Relaxed structures: Ta4C5

Biaxial strain was applied to Ta4C5 in the (001) plane. Positive strain is tensile. The atoms and the rest of the lattice relaxed, so that the only stress is the imposed one.

Ta4C5 (I4/m), -2% biaxial strain in the (001) plane, relaxed in PBE (VASP):
{"group": "I4/m", "cell": {"a": 6.909, "c": 4.43}, "sites": [["C", "2b", 0, 0, 0.5], ["C", "8h", 0.102, 0.6978, 0], ["Ta", "8h", 0.1058, 0.705, 0.5]]}

Ta4C5 (I4/m), -1% biaxial strain in the (001) plane, relaxed in PBE (VASP):
{"group": "I4/m", "cell": {"a": 6.98, "c": 4.412}, "sites": [["C", "2b", 0, 0, 0.5], ["C", "8h", 0.1032, 0.6959, 0], ["Ta", "8h", 0.1058, 0.7057, 0.5]]}

Ta4C5 (I4/m), +1% biaxial strain in the (001) plane, relaxed in PBE (VASP):
{"group": "I4/m", "cell": {"a": 7.121, "c": 4.375}, "sites": [["C", "2b", 0, 0, 0.5], ["C", "8h", 0.1065, 0.6915, 0], ["Ta", "8h", 0.1049, 0.7086, 0.5]]}

Ta4C5 (I4/m), +2% biaxial strain in the (001) plane, relaxed in PBE (VASP):
{"group": "I4/m", "cell": {"a": 7.191, "c": 4.351}, "sites": [["C", "2b", 0, 0, 0.5], ["C", "8h", 0.1092, 0.6886, 0], ["Ta", "8h", 0.1036, 0.7115, 0.5]]}

Ta4C5 (I4/m), +2% biaxial strain in the (001) plane, other dimensions held, relaxed in PBE (VASP):
{"group": "I4/m", "cell": {"a": 7.191, "c": 4.394}, "sites": [["C", "2b", 0, 0, 0.5], ["C", "8h", 0.1087, 0.6892, 0], ["Ta", "8h", 0.1045, 0.7105, 0.5]]}
